Crystal record: CuAgAl2Se4 (Pc)

CuAgAl2Se4 was built from CuInSe2 (I-42d) by replacing In by Al, then making a 2 + 2 superlattice of Cu and Ag (110) planes.

PBE: plane-wave DFT, gave the structure
PBE0+D3(BJ)-ATM: hybrid DFT, at the PBE geometry
PET-MAD-S 1.6: machine-learned potential, relaxed for itself

Computing times, on virtual CPUs of a shared Intel Xeon (Granite Rapids) server
Method | k-points | One run
PBE | 4×4×3 | 4.9 min on 1 CPU
PBE0+D3(BJ)-ATM | 2×2×2 | 5.9 min on 2 CPUs
PET-MAD-S 1.6 | n/a | under 1 s on 1 CPU
One run is the wall time to compute the 16-atom cell from scratch, at fixed geometry with those k-points, plus any analysis of its bands, orbitals and charges, which differs between methods.

The crystal is monoclinic (Pc). Its primitive cell in fractional coordinates:
a, b, c = 6.932, 6.964, 8.236 Å; α, β, γ = 90°, 90°, 107.42°
Ag 0.0126 0.0105 0.0054
Ag 0.5126 0.0105 0.7446
Cu 0.492 0.492 0.4936
Cu 0.992 0.492 0.2564
Se 0.1132 0.8639 0.734
Se 0.6187 0.3662 0.2478
Se 0.63 0.4044 0.7522
Se 0.1353 0.8642 0.2663
Se 0.1187 0.3662 0.5022
Se 0.6132 0.8639 0.016
Se 0.13 0.4044 0.9978
Se 0.6353 0.8642 0.4837
Al 0.4982 0.502 0.0048
Al 0.9999 0.9969 0.4956
Al 0.9982 0.502 0.7452
Al 0.4999 0.9969 0.2544

At 0 K, PET-MAD-S 1.6 finds no imaginary vibration in a supercell of 64 atoms.

Property | Method and value
Band gap (eV) | PBE gives 0.82, PBE0+D3(BJ)-ATM gives 2.74
Formation energy (eV/atom) | PBE gives −0.612, PET-MAD-S 1.6 gives −0.737
Volume per atom (Å³) | PBE gives 23.71, PET-MAD-S 1.6 gives 23.07
Bulk modulus (GPa) | PET-MAD-S 1.6 gives 60
Harmonic-mean electron mass (m_e) | PBE gives 0.115
Harmonic-mean hole mass (m_e) | PBE gives 0.40

In PBE the gap is direct in this ordered cell; the valence edge is mainly Se p and Cu d.